Orthorhombic Hf3ZrTiN5 from first principles

The starting structure is that of HfN (Fm-3m), with 1/5 of the Hf replaced by Zr and 1/5 of the Hf replaced by Ti in one ordered arrangement.

Method
We optimised the atoms and lattice with plane-wave PBE in VASP, keeping the symmetry. For comparison we relaxed it with the machine-learned potential PET-OMAD-S.

Computing times, on virtual CPUs of a shared server
Method | k-points | One run
PBE (VASP) | 10×10×10 | 4.4 min on 8 CPUs
r2SCAN (VASP) | 10×10×10 | 5.3 min on 16 CPUs
PET-OMAD-S | n/a | under 1 s on 1 CPU
One run is the wall time to compute the 10-atom cell from scratch, at fixed geometry with those k-points, plus any analysis of its bands, orbitals and charges, which differs between methods.

The density of states is a broadened average over interpolated bands, and can be 20% or more from the value at the Fermi level itself. The k-mesh alone can make changes of about 3% in the density of states, so its trend here is hardly resolved.

Structure
data_Hf3ZrTiN5
_symmetry_space_group_name_H-M 'Imm2'
_symmetry_Int_Tables_number 44
_cell_length_a 3.179
_cell_length_b 4.503
_cell_length_c 15.928
_cell_angle_alpha 90
_cell_angle_beta 90
_cell_angle_gamma 90
loop_
_atom_site_label
_atom_site_fract_x
_atom_site_fract_y
_atom_site_fract_z
N1 0 0.5 0.0055
N2 0.5 0 0.0997
N3 0 0.5 0.1982
N4 0.5 0 0.2967
N5 0 0.5 0.4004
Ti1 0 0 0.5997
Zr1 0 0 0.4017
Hf1 0 0 0.0022
Hf2 0 0 0.1971
Hf3 0 0 0.7988

Properties
Formation energy (eV/atom): PBE gives −1.739, PET-OMAD-S gives −1.936
Volume per atom (Å³): PBE gives 11.40, PET-OMAD-S gives 11.08
Bulk modulus (GPa): PET-OMAD-S gives 246
Density of states at E_F (states/eV per atom): PBE gives 0.35

It has no band gap in PBE, and the states at the Fermi level are mainly Ti d and Hf d.

Stability
At 0 K, PET-OMAD-S finds no imaginary vibration in a supercell of 80 atoms.